Relaxed structures: Ba2SrAg

Films of Ba2SrAg with (100) faces were cut to different thicknesses. Each has the bulk's composition, and bare surfaces. Indices refer to the conventional cell of the ordered crystal (Pnma). The in-plane lattice was held at the bulk's, and all atoms relaxed.

Ba2SrAg (Pnma), relaxed in PBEsol:
{"group": "Pnma", "cell": {"a": 8.477, "b": 11.056, "c": 7.475}, "sites": [["Ag", "4c", 0.1215, 0.75, 0.9552], ["Ba", "8d", 0.1792, 0.0655, 0.1649], ["Sr", "4c", 0.0383, 0.25, 0.6494]]}

The (100) surface of Ba2SrAg (Pnma), 4.2 Å film, relaxed in r2SCAN:
8
Lattice="11.462 0 0 0 7.7552 0 0 0 16.0394" pbc="T T F"
Ba 5.753 7.748 6.052
Ba 11.44 7.748 6.052
Ag 8.596 0.173 8.039
Sr 8.596 3.538 8.027
Sr 2.865 4.218 8.012
Ag 2.865 7.582 8.001
Ba 0.022 0.008 9.987
Ba 5.709 0.008 9.987

The (100) surface of Ba2SrAg (Pnma), 4.2 Å film, relaxed in PBEsol:
8
Lattice="11.0564 0 0 0 7.4748 0 0 0 16.0394" pbc="T T F"
Ba 5.542 7.474 6.079
Ba 11.043 7.474 6.079
Ag 8.292 0.016 8.033
Sr 8.292 3.714 8.028
Sr 2.764 3.761 8.012
Ag 2.764 7.459 8.007
Ba 0.013 0.001 9.96
Ba 5.515 0.001 9.96

The (100) surface of Ba2SrAg (Pnma), 8.5 Å film, relaxed in r2SCAN:
16
Lattice="11.462 0 0 0 7.7552 0 0 0 20.2782" pbc="T T F"
Ba -0.001 0.483 6.605
Ba 5.732 0.483 6.605
Sr 8.596 3.739 7.956
Sr 2.865 4.987 7.956
Ag 2.865 0.279 8.867
Ag 8.596 0.69 8.866
Ba 0.449 2.424 10.138
Ba 5.282 2.424 10.138
Ba 6.18 6.302 10.14
Ba 11.013 6.302 10.14
Ag 8.596 4.157 11.411
Ag 2.865 4.568 11.412
Sr 8.596 1.109 12.322
Sr 2.865 7.617 12.322
Ba 0.001 4.361 13.673
Ba 5.73 4.361 13.673

The (100) surface of Ba2SrAg (Pnma), 8.5 Å film, relaxed in PBEsol:
16
Lattice="11.0564 0 0 0 7.4748 0 0 0 20.2782" pbc="T T F"
Ba 0 0.466 6.685
Ba 5.528 0.466 6.685
Sr 8.292 3.788 7.911
Sr 2.764 4.623 7.913
Ag 2.764 0.268 8.882
Ag 8.292 0.667 8.881
Ba 0.282 2.336 10.138
Ba 5.247 2.336 10.138
Ba 5.81 6.074 10.14
Ba 10.775 6.074 10.14
Ag 8.292 4.005 11.396
Ag 2.764 4.405 11.397
Sr 2.764 0.051 12.367
Sr 8.292 0.885 12.365
Ba 0 4.203 13.593
Ba 5.528 4.203 13.593

The (100) surface of Ba2SrAg (Pnma), 12.7 Å film, relaxed in r2SCAN:
24
Lattice="11.462 0 0 0 7.7552 0 0 0 24.5169" pbc="T T F"
Ba 0.52 0.968 6.403
Ba 5.211 0.968 6.403
Ag 8.596 7.705 7.29
Sr 2.865 4.955 7.604
Sr 8.596 2.898 8.373
Ag 2.865 0.229 8.824
Ba 6.498 6.494 9.648
Ba 10.695 6.494 9.648
Ba 0.788 2.511 10.683
Ba 4.943 2.511 10.683
Ag 8.596 4.235 11.275
Sr 2.865 6.483 11.818
Sr 8.596 1.272 12.699
Ag 2.865 3.521 13.242
Ba 6.519 5.245 13.833
Ba 10.674 5.245 13.833
Ba 0.767 1.261 14.869
Ba 4.964 1.261 14.869
Ag 8.596 7.527 15.693
Sr 2.865 4.857 16.144
Sr 8.596 2.801 16.913
Ag 2.865 0.051 17.227
Ba 6.251 6.787 18.114
Ba 10.942 6.787 18.114

The (100) surface of Ba2SrAg (Pnma), 12.7 Å film, relaxed in PBEsol:
24
Lattice="11.0564 0 0 0 7.4748 0 0 0 24.5169" pbc="T T F"
Ba 0.447 0.854 6.487
Ba 5.082 0.854 6.487
Ag 8.292 7.467 7.492
Sr 2.764 4.728 7.733
Sr 8.292 3.041 8.258
Ag 2.764 0.286 8.874
Ba 6.22 6.328 9.765
Ba 10.365 6.328 9.765
Ba 0.709 2.482 10.695
Ba 4.819 2.482 10.695
Ag 8.292 4.099 11.271
Sr 2.764 6.294 11.859
Sr 8.292 1.181 12.657
Ag 2.764 3.375 13.246
Ba 6.237 4.993 13.821
Ba 10.348 4.993 13.821
Ba 0.692 1.147 14.752
Ba 4.837 1.147 14.752
Ag 8.292 7.189 15.643
Sr 2.764 4.434 16.258
Sr 8.292 2.746 16.784
Ag 2.764 0.008 17.025
Ba 5.975 6.621 18.03
Ba 10.61 6.621 18.03
